Crystal record: TaRhPt (P63/mmc)

TaRhPt was built from TiRhPt (P63/mmc) by replacing Ti by Ta.

Method
Our DFT code relaxed the cell in r2SCAN, with our DFT code's soft PAW datasets, plane waves to 500 eV, Gaussian smearing of 0.1 eV. A copy was also relaxed with the hybrid HSE06 (our DFT code).

Computing times, on virtual CPUs of a shared AMD EPYC server
Method | k-points | One run
r2SCAN (our DFT code) | 9×9×7 | 45 s on 1 CPU
OFR2 (VASP) | 9×9×7 | not given
revTPSS (VASP) | 9×9×7 | not given
HSE12s (our DFT code) | 7×7×6 | 37 s on 4 CPUs
HSE06 (our DFT code) | 7×7×6 | 26 s on 4 CPUs
PBEsol+DMFT (w2dynamics) | 14×14×10 | not given
One run is the wall time to compute the 6-atom cell from scratch, at fixed geometry with those k-points, plus any analysis of its bands, orbitals and charges, which differs between methods. DMFT's k-points and times are for primitive cells, which can have fewer atoms, and one run covers its bands and all the iterations of its loop.

The plasma energy is the unscreened one, from the bands' slopes on the Fermi surface, which was sampled on a fine grid of its own, and not on the k-mesh. It is not the plasmon's energy, which is shifted by transitions between bands. Among metals that have been measured, Drude fits to optical data mostly come within 10% of such values for simple and noble metals. They are up to about 40% lower for transition metals and their compounds, and lower still for strongly correlated ones. The mean over directions is a root mean square. Spin-orbit coupling can matter with Pt and Ta: in tests on metals with 5d elements, it lowered the plasma energy by 5% typically and 17% at most. The product ρλ of resistivity and mean free path follows from the Fermi surface alone, which was sampled on a fine grid of its own, and not on the k-mesh. It assumes one mean free path λ for all electrons, and gives neither ρ nor λ by itself. The smaller it is, the less resistivity a thin film's or wire's surfaces add. As a guide to real films it is rough: among metals that have been measured, fits to resistivity against thickness match it for some, and are larger for most, at times tenfold. The mean over directions is a harmonic one. Spin-orbit coupling can matter with Pt and Ta: in tests on W and Pt, it raised ρλ by 10 to 25%. HSE06 tends to make a metal's bands too wide and its moments too large, so a GGA is often nearer to measurement.

Structure
The crystal is hexagonal (P63/mmc). Its primitive cell in POSCAR format:
TaRhPt
1.0
4.452 0 0
-2.226 3.8555 0
0 0 5.4292
Ta Rh Pt
2 2 2
Direct
0.3333 0.6667 0.25
0.6667 0.3333 0.75
0.3333 0.6667 0.75
0.6667 0.3333 0.25
0 0 0
0 0 0.5

Properties
Property | r2SCAN | HSE06
Formation energy (eV/atom) | −0.621 | −0.759
Volume per atom (Å³) | 15.53 | 15.41
Drude plasma energy (mean over directions), in eV | 2.96 | n/a
Resistivity times mean free path, ρλ (mean over directions), in 10⁻¹⁶ Ω m² | 28.3 | n/a

It has no band gap in r2SCAN, and the states at the Fermi level are mainly Ta d and Pt d. It has none in HSE12s or HSE06 either. Dynamical mean-field theory (PBEsol+DMFT in w2dynamics; U = 4.5 eV and J = 0.67 eV on Rh d) describes the paramagnet at 600 K. Such results depend on U and J. The paramagnet is a Fermi liquid. It has a mass enhancement of 1.0 and no large unscreened d moment.

Stability
At 0 K, PBEsol in our DFT code finds an imaginary vibration in a supercell of 192 atoms, which may only come from too few k-points, though PBEsol in the program VASP finds no imaginary vibration at the zone centre.